Relaxed structures: Au7In6Sb2

Films of Au7In6Sb2 were cut with (0001) or (10-10) faces. Each has the bulk's composition, and bare surfaces. Indices refer to the conventional cell of the ordered crystal (P-3m1). The in-plane lattice was held at the bulk's, and all atoms relaxed.

The (0001) surface of Au7In6Sb2 (P-3m1), 18.7 Å film, relaxed in r2SCAN:
15
Lattice="4.5815 0 0 -2.2908 3.9677 0 0 0 29.728" pbc="T T F"
In 2.291 1.323 6.378
Au 0 2.645 7.281
Sb 0 0 8.812
Au 2.291 1.323 10.108
In 0 2.645 10.995
In 2.291 1.323 12.984
Au 0 2.645 13.774
Au 0 0 14.864
Au 2.291 1.323 15.954
In 0 2.645 16.744
In 2.291 1.323 18.733
Au 0 2.645 19.62
Sb 0 0 20.916
Au 2.291 1.323 22.447
In 0 2.645 23.35

The (0001) surface of Au7In6Sb2 (P-3m1), 18.7 Å film, relaxed in PBEsol:
15
Lattice="4.5724 0 0 -2.2862 3.9598 0 0 0 29.728" pbc="T T F"
In 2.286 1.32 6.566
Au 0 2.64 7.468
Sb 0 0 8.886
Au 2.286 1.32 10.147
In 0 2.64 11.046
In 2.286 1.32 12.993
Au 0 2.64 13.822
Au 0 0 14.864
Au 2.286 1.32 15.906
In 0 2.64 16.735
In 2.286 1.32 18.682
Au 0 2.64 19.581
Sb 0 0 20.842
Au 2.286 1.32 22.26
In 0 2.64 23.162

The (10-10) surface of Au7In6Sb2 (P-3m1), 7.9 Å film, relaxed in r2SCAN:
30
Lattice="4.5815 0 0 0 19.1804 0 0 0 19.5984" pbc="T T F"
Sb 2.291 14.144 6.388
Au 0 6.902 6.678
Au 0 12.656 6.67
In 0 9.956 6.8
Au 2.291 8.434 6.905
In 0 16.128 6.959
Sb 2.291 0.832 7.488
In 0 4.308 7.526
Au 0 18.652 8.148
Au 2.291 3.162 8.938
Au 2.291 14.844 9.082
In 0 7.459 9.331
In 0 13.365 9.374
In 2.291 17.57 9.547
Au 0 10.374 9.715
Au 2.291 8.806 9.884
In 0 1.611 10.052
In 2.291 5.816 10.225
In 2.291 11.722 10.267
Au 0 4.337 10.517
Au 0 16.018 10.661
Au 2.291 0.529 11.45
In 2.291 14.873 12.072
Sb 0 18.348 12.111
In 2.291 3.052 12.639
Au 0 10.746 12.693
In 2.291 9.225 12.799
Au 2.291 6.524 12.929
Au 2.291 12.278 12.921
Sb 0 5.037 13.211

The (10-10) surface of Au7In6Sb2 (P-3m1), 7.9 Å film, relaxed in PBEsol:
30
Lattice="4.5724 0 0 0 18.7486 0 0 0 19.5984" pbc="T T F"
Sb 2.286 13.793 6.319
Au 0 12.327 6.516
Au 0 6.648 6.661
In 0 9.65 6.836
Au 2.286 8.115 7.043
In 0 15.746 7.018
Sb 2.286 0.922 7.515
In 0 4.102 7.613
Au 0 18.298 8.119
Au 2.286 14.441 9.025
Au 2.286 3.093 9.171
In 0 12.984 9.191
In 0 7.251 9.289
In 2.286 17.196 9.462
Au 0 10.144 9.702
Au 2.286 8.604 9.896
In 0 1.553 10.136
In 2.286 11.498 10.309
In 2.286 5.765 10.407
Au 0 15.656 10.427
Au 0 4.308 10.574
Au 2.286 0.451 11.479
In 2.286 14.647 11.986
Sb 0 17.826 12.084
In 2.286 3.003 12.581
Au 0 10.633 12.556
In 2.286 9.099 12.763
Au 2.286 12.101 12.937
Au 2.286 6.421 13.082
Sb 0 4.956 13.279
